Relaxed structures: Ta5B2P

One point defect at a time was put into Ta5B2P: Ta vacancy (4-fold site); Ta vacancy (9-fold site). The perfect cell has 32 atoms. Its lattice was held, and the atoms relaxed.

Ta5B2P (Fmmm), relaxed in r2SCAN:
{"group": "Fmmm", "cell": {"a": 8.723, "b": 8.723, "c": 11.466}, "sites": [["B", "8g", 0.1174, 0, 0.5], ["B", "8h", 0, 0.1173, 0], ["P", "8f", 0.25, 0.25, 0.25], ["Ta", "8e", 0.25, 0.25, 0], ["Ta", "16m", 0, 0.1669, 0.359], ["Ta", "16n", 0.1669, 0, 0.1411]]}

Ta5B2P (Fmmm), relaxed in PBEsol:
{"group": "Fmmm", "cell": {"a": 8.682, "b": 8.682, "c": 11.422}, "sites": [["B", "8g", 0.1174, 0, 0.5], ["B", "8h", 0, 0.1173, 0], ["P", "8f", 0.25, 0.25, 0.25], ["Ta", "8e", 0.25, 0.25, 0], ["Ta", "16m", 0, 0.167, 0.359], ["Ta", "16n", 0.167, 0, 0.1411]]}

A neutral Ta vacancy (4-fold site) in Ta5B2P (Fmmm), 32-atom cell, relaxed in r2SCAN:
{"group": "C2/m", "cell": {"a": 8.723, "b": 11.466, "c": 8.723, "beta": 90.0}, "sites": [["B", "4i", 0.1352, 0.5, 0.2493], ["B", "4i", 0.1358, 0, 0.7482], ["B", "4i", 0.2477, 0.5, 0.8635], ["B", "4i", 0.249, 0, 0.3647], ["P", "4g", 0, 0.2568, 0], ["P", "4h", 0, 0.2469, 0.5], ["Ta", "2b", 0, 0.5, 0], ["Ta", "2c", 0, 0, 0.5], ["Ta", "2d", 0, 0.5, 0.5], ["Ta", "8j", 0.0789, 0.1371, 0.2417], ["Ta", "8j", 0.0825, 0.3588, 0.7484], ["Ta", "8j", 0.2418, 0.137, 0.9229], ["Ta", "8j", 0.2487, 0.3588, 0.4168]]}

A neutral Ta vacancy (4-fold site) in Ta5B2P (Fmmm), 32-atom cell, relaxed in PBEsol:
{"group": "C2/m", "cell": {"a": 8.682, "b": 11.422, "c": 8.682, "beta": 90.0}, "sites": [["B", "4i", 0.1352, 0.5, 0.249], ["B", "4i", 0.1361, 0, 0.7476], ["B", "4i", 0.2471, 0.5, 0.8632], ["B", "4i", 0.2489, 0, 0.3648], ["P", "4g", 0, 0.2574, 0], ["P", "4h", 0, 0.2467, 0.5], ["Ta", "2b", 0, 0.5, 0], ["Ta", "2c", 0, 0, 0.5], ["Ta", "2d", 0, 0.5, 0.5], ["Ta", "8j", 0.0786, 0.137, 0.2415], ["Ta", "8j", 0.0825, 0.3587, 0.7483], ["Ta", "8j", 0.2415, 0.137, 0.9231], ["Ta", "8j", 0.2487, 0.3588, 0.4169]]}

A neutral Ta vacancy (9-fold site) in Ta5B2P (Fmmm), 32-atom cell, relaxed in r2SCAN:
31
Lattice="-3.084 3.084 -5.7328 3.084 -3.084 -5.7328 -6.1681 -6.1681 0" pbc="T T T"
Ta -4.113 -5.162 -9.85
Ta -2.03 -1.014 -9.851
P -6.163 -6.169 -8.593
P -3.118 -3.081 -8.624
Ta -4.115 -7.199 -7.352
Ta -2.045 -5.129 -7.358
Ta -4.156 -1.072 -7.374
Ta -2.063 1.021 -7.36
Ta -5.128 -4.121 -7.322
Ta -1.032 -2.06 -7.343
B -2.364 -6.902 -5.765
B -3.818 -5.448 -5.765
B -0.659 -3.743 -5.757
B -2.392 -0.736 -5.754
B -3.82 0.692 -5.754
Ta -0.055 -6.13 -5.659
B -6.91 -3.826 -5.728
Ta -3.046 -3.139 -5.659
B -5.425 -2.341 -5.734
B 0.739 -2.345 -5.724
Ta -0.006 -0.003 -5.734
Ta -3.087 3.078 -5.734
Ta -4.036 -7.12 -4.113
Ta -5.162 -4.113 -4.117
Ta -1.014 -2.03 -4.119
Ta -4.124 -1.04 -4.125
Ta -2.062 1.022 -4.116
P -6.169 -6.163 -2.86
P -3.081 -3.118 -2.891
Ta -4.121 -5.128 -1.589
Ta -2.06 -1.032 -1.61

A neutral Ta vacancy (9-fold site) in Ta5B2P (Fmmm), 32-atom cell, relaxed in PBEsol:
31
Lattice="-3.0696 3.0696 -5.7109 3.0696 -3.0696 -5.7109 -6.1392 -6.1392 0" pbc="T T T"
Ta -4.094 -5.138 -9.811
Ta -2.021 -1.009 -9.813
P -6.134 -6.139 -8.56
P -3.105 -3.066 -8.597
Ta -4.097 -7.166 -7.323
Ta -2.033 -5.103 -7.329
Ta -5.101 -4.105 -7.292
Ta -1.031 -2.049 -7.314
Ta -4.136 -1.067 -7.346
Ta -2.051 1.019 -7.332
B -2.356 -6.865 -5.743
B -3.796 -5.426 -5.743
B -6.878 -3.808 -5.706
B -0.657 -3.727 -5.736
B -5.4 -2.33 -5.714
B 0.735 -2.335 -5.702
B -2.381 -0.732 -5.732
Ta -0.005 -0.003 -5.711
B -3.802 0.689 -5.732
Ta -3.073 3.065 -5.711
Ta -0.056 -6.101 -5.638
Ta -3.031 -3.126 -5.638
Ta -4.018 -7.088 -4.096
Ta -5.138 -4.094 -4.1
Ta -1.009 -2.021 -4.102
Ta -4.105 -1.036 -4.111
Ta -2.052 1.017 -4.1
P -3.066 -3.105 -2.886
P -6.139 -6.134 -2.849
Ta -4.105 -5.101 -1.581
Ta -2.049 -1.031 -1.603
